Relaxed structures: Sc2InGaO6

In Sc2InGaO6, every Sc atom was replaced by Al, Y or Lu. Each began in the structure of Sc2InGaO6, and the atoms and the lattice relaxed within its symmetry.

Sc2InGaO6 (P-3m1), relaxed in vdW-DF-C09 (SIESTA):
{"group": "P-3m1", "cell": {"a": 3.38, "c": 12.43}, "sites": [["Ga", "1a", 0, 0, 0], ["In", "1b", 0, 0, 0.5], ["O", "2c", 0, 0, 0.2438], ["O", "2d", "1/3", "2/3", 0.5861], ["O", "2d", "1/3", "2/3", 0.9267], ["Sc", "2d", "1/3", "2/3", 0.7562]]}

Al2InGaO6 (P-3m1), relaxed in vdW-DF-C09 (SIESTA):
{"group": "P-3m1", "cell": {"a": 3.185, "c": 11.875}, "sites": [["Al", "2d", "1/3", "2/3", 0.7577], ["Ga", "1a", 0, 0, 0], ["In", "1b", 0, 0, 0.5], ["O", "2c", 0, 0, 0.2426], ["O", "2d", "1/3", "2/3", 0.5965], ["O", "2d", "1/3", "2/3", 0.919]]}

Y2InGaO6 (P-3m1), unstable to distortion according to a learned potential, relaxed in vdW-DF-C09 (SIESTA):
{"group": "P-3m1", "cell": {"a": 3.575, "c": 12.794}, "sites": [["Ga", "1a", 0, 0, 0], ["In", "1b", 0, 0, 0.5], ["O", "2c", 0, 0, 0.2452], ["O", "2d", "1/3", "2/3", 0.5776], ["O", "2d", "1/3", "2/3", 0.9331], ["Y", "2d", "1/3", "2/3", 0.7551]]}

Lu2InGaO6 (P-3m1), unstable to distortion according to a learned potential, relaxed in PBEsol (VASP):
{"group": "P-3m1", "cell": {"a": 3.501, "c": 12.65}, "sites": [["Ga", "1a", 0, 0, 0], ["In", "1b", 0, 0, 0.5], ["Lu", "2d", "1/3", "2/3", 0.7555], ["O", "2c", 0, 0, 0.2449], ["O", "2d", "1/3", "2/3", 0.5794], ["O", "2d", "1/3", "2/3", 0.9319]]}

Lu2InGaO6 (P-3m1), unstable to distortion according to a learned potential, relaxed in PBE (GPAW):
{"group": "P-3m1", "cell": {"a": 3.533, "c": 12.846}, "sites": [["Ga", "1a", 0, 0, 0], ["In", "1b", 0, 0, 0.5], ["Lu", "2d", "1/3", "2/3", 0.7552], ["O", "2c", 0, 0, 0.245], ["O", "2d", "1/3", "2/3", 0.5795], ["O", "2d", "1/3", "2/3", 0.9311]]}

Lu2InGaO6 (P-3m1), unstable to distortion according to a learned potential, relaxed in vdW-DF-C09 (SIESTA):
{"group": "P-3m1", "cell": {"a": 3.516, "c": 12.672}, "sites": [["Ga", "1a", 0, 0, 0], ["In", "1b", 0, 0, 0.5], ["Lu", "2d", "1/3", "2/3", 0.7558], ["O", "2c", 0, 0, 0.2443], ["O", "2d", "1/3", "2/3", 0.5803], ["O", "2d", "1/3", "2/3", 0.9313]]}

Lu2InGaO6 (P-3m1), held on the lattice of Sc2InGaO6, relaxed in PBEsol (VASP):
{"group": "P-3m1", "cell": {"a": 3.368, "c": 12.404}, "sites": [["Ga", "1a", 0, 0, 0], ["In", "1b", 0, 0, 0.5], ["Lu", "2d", "1/3", "2/3", 0.7562], ["O", "2c", 0, 0, 0.2455], ["O", "2d", "1/3", "2/3", 0.581], ["O", "2d", "1/3", "2/3", 0.932]]}

Lu2InGaO6 (P-3m1), held on the lattice of Sc2InGaO6, relaxed in vdW-DF-C09 (SIESTA):
{"group": "P-3m1", "cell": {"a": 3.38, "c": 12.43}, "sites": [["Ga", "1a", 0, 0, 0], ["In", "1b", 0, 0, 0.5], ["Lu", "2d", "1/3", "2/3", 0.7563], ["O", "2c", 0, 0, 0.2452], ["O", "2d", "1/3", "2/3", 0.5818], ["O", "2d", "1/3", "2/3", 0.9313]]}
